Computed properties of InGa5Sb6 (P-4m2)

This crystal was derived from InGa5As6 (P-4m2; itself made from GaAs by substitution) by replacing As by Sb.

Method
Our DFT code relaxed the cell in r2SCAN, with our DFT code's soft PAW datasets, plane waves to 500 eV, Gaussian smearing of 0.02 eV. That geometry also served for the hybrid HSE06 (VASP).

Computing times, on virtual CPUs of a shared AMD EPYC server
Method | k-points | One run
r2SCAN (our DFT code) | 6×6×2 | 88 s on 1 CPU
r2SCAN+D4 (our DFT code) | 6×6×2 | 2.5 min on 6 CPUs
mTASK (VASP) | 6×6×2 | not given
HSEsol (our DFT code) | 4×4×1 | 69 s on 2 CPUs
HSE06 (VASP) | 4×4×1 | not given
One run is the wall time to compute the 12-atom cell from scratch, at fixed geometry with those k-points, plus any analysis of its bands, orbitals and charges, which differs between methods.

Spin-orbit coupling is left out of the properties listed below, though the crystal holds Sb. For the thermal conductivity, force constants were fitted to randomly displaced supercells, with k-meshes of their own, for the phonons' Boltzmann equation with three-phonon, four-phonon and isotope scattering. The crystal is perfect, ordered and at its 0 K volume, and conduction and scattering by electrons are left out. With r2SCAN or PBEsol, half of about 90 measured crystals came within a fifth and nine in ten within a factor of 2, not counting the softest and most anharmonic, for which no value is given. Where a gap was too narrow for Born charges, long-range dipole forces are left out, which in tests changed a value by up to about 10%. A random alloy can conduct several times less than an ordered one, and tens of times less if its masses differ widely. A learned potential lacks long-range dipole forces, and is typically 10 to 25% from DFT.

Structure
The crystal is tetragonal (P-4m2). Its primitive cell in fractional coordinates:
a, b, c = 4.386, 4.386, 18.612 Å; α, β, γ = 90°, 90°, 90°
Ga 0 0 0
Ga 0.5 0.5 0.1629
Ga 0 0 0.3258
Ga 0 0 0.6742
Ga 0.5 0.5 0.8371
Sb 0 0.5 0.2443
Sb 0.5 0 0.4068
Sb 0 0.5 0.5932
Sb 0.5 0 0.7557
Sb 0 0.5 0.9186
Sb 0.5 0 0.0814
In 0.5 0.5 0.5

Properties
Property | r2SCAN | HSE06
Band gap (eV) | 0.26 | 0.60
Formation energy (eV/atom) | −0.223 | n/a
Volume per atom (Å³) | 29.84 | n/a
Mean lattice thermal conductivity at 300 K (W/(m K)) | 17.0 | n/a

The r2SCAN gap is so narrow that the bands may be crossed or inverted. Local-orbital PBEsol in the program CP2K disagrees on the band gap, giving 0.00 eV. LDA in the program VASP disagrees on the band gap, giving 0.00 eV.

Stability
At 0 K, r2SCAN finds no imaginary vibration at the zone centre.